Relaxed structures: SnSSe

In SnSSe, one S atom in 12 (site 2 of 3) was replaced by P, Sb or Te. All runs used one cell of 36 atoms, in which the atoms and the lattice relaxed.

SnSSe (P3m1), relaxed in PBE+D3(BJ) (VASP):
{"group": "P3m1", "cell": {"a": 3.754, "c": 17.868}, "sites": [["S", "1a", 0, 0, 0.0898], ["S", "1c", "2/3", "1/3", 0.2461], ["S", "1c", "2/3", "1/3", 0.5796], ["Se", "1a", 0, 0, 0.4178], ["Se", "1a", 0, 0, 0.7514], ["Se", "1c", "2/3", "1/3", 0.9181], ["Sn", "1b", "1/3", "2/3", 0.0085], ["Sn", "1b", "1/3", "2/3", 0.3276], ["Sn", "1b", "1/3", "2/3", 0.6611]]}

P substituting for S (site 2 of 3) in SnSSe (P3m1), 1 in 12, spin-polarized, relaxed in PBE+D3(BJ) (VASP):
{"group": "P3m1", "cell": {"a": 7.554, "c": 17.406}, "sites": [["P", "1a", 0, 0, 0.7624], ["S", "1a", 0, 0, 0.4233], ["S", "1c", "2/3", "1/3", 0.9031], ["S", "3d", 0.0059, 0.503, 0.76], ["S", "3d", 0.1632, 0.3263, 0.9009], ["S", "3d", 0.5003, 0.0006, 0.4237], ["Se", "1a", 0, 0, 0.0783], ["Se", "1c", "2/3", "1/3", 0.2478], ["Se", "1c", "2/3", "1/3", 0.589], ["Se", "3d", 0.0032, 0.5016, 0.0765], ["Se", "3d", 0.1659, 0.3318, 0.5844], ["Se", "3d", 0.1671, 0.3341, 0.2482], ["Sn", "1b", "1/3", "2/3", 0.3409], ["Sn", "1b", "1/3", "2/3", 0.6739], ["Sn", "1b", "1/3", "2/3", 0.9822], ["Sn", "3d", 0.3327, 0.1663, 0.6802], ["Sn", "3d", 0.3328, 0.1664, 0.9855], ["Sn", "3d", 0.3331, 0.1666, 0.3403]]}

Sb substituting for S (site 2 of 3) in SnSSe (P3m1), 1 in 12, spin-polarized, relaxed in PBE+D3(BJ) (VASP):
{"group": "P3m1", "cell": {"a": 7.603, "c": 17.464}, "sites": [["S", "1a", 0, 0, 0.4215], ["S", "1c", "2/3", "1/3", 0.9021], ["S", "3d", 0.0023, 0.5012, 0.4215], ["S", "3d", 0.0059, 0.5029, 0.7601], ["S", "3d", 0.1606, 0.3212, 0.8966], ["Sb", "1a", 0, 0, 0.7957], ["Se", "1a", 0, 0, 0.0755], ["Se", "1c", "2/3", "1/3", 0.248], ["Se", "1c", "2/3", "1/3", 0.5867], ["Se", "3d", 0.1666, 0.3331, 0.5859], ["Se", "3d", 0.1666, 0.3332, 0.247], ["Se", "3d", 0.5025, 0.005, 0.0765], ["Sn", "1b", "1/3", "2/3", 0.3381], ["Sn", "1b", "1/3", "2/3", 0.6767], ["Sn", "1b", "1/3", "2/3", 0.9884], ["Sn", "3d", 0.3332, 0.1666, 0.3391], ["Sn", "3d", 0.3346, 0.1673, 0.9844], ["Sn", "3d", 0.3386, 0.1693, 0.6779]]}

Te substituting for S (site 2 of 3) in SnSSe (P3m1), 1 in 12, relaxed in PBE+D3(BJ) (VASP):
{"group": "P3m1", "cell": {"a": 7.546, "c": 18.021}, "sites": [["S", "1a", 0, 0, 0.4192], ["S", "1c", "2/3", "1/3", 0.9136], ["S", "3d", 0.0006, 0.5003, 0.419], ["S", "3d", 0.1688, 0.3376, 0.9151], ["S", "3d", 0.5003, 0.0007, 0.7477], ["Se", "1a", 0, 0, 0.0833], ["Se", "1c", "2/3", "1/3", 0.2498], ["Se", "1c", "2/3", "1/3", 0.5773], ["Se", "3d", 0.1665, 0.3329, 0.2492], ["Se", "3d", 0.1667, 0.3335, 0.5781], ["Se", "3d", 0.5016, 0.0032, 0.0848], ["Sn", "1b", "1/3", "2/3", 0.3382], ["Sn", "1b", "1/3", "2/3", 0.6678], ["Sn", "1b", "1/3", "2/3", 0.9978], ["Sn", "3d", 0.3333, 0.1667, 0.3387], ["Sn", "3d", 0.334, 0.167, 0.9944], ["Sn", "3d", 0.3371, 0.1686, 0.6671], ["Te", "1a", 0, 0, 0.7702]]}
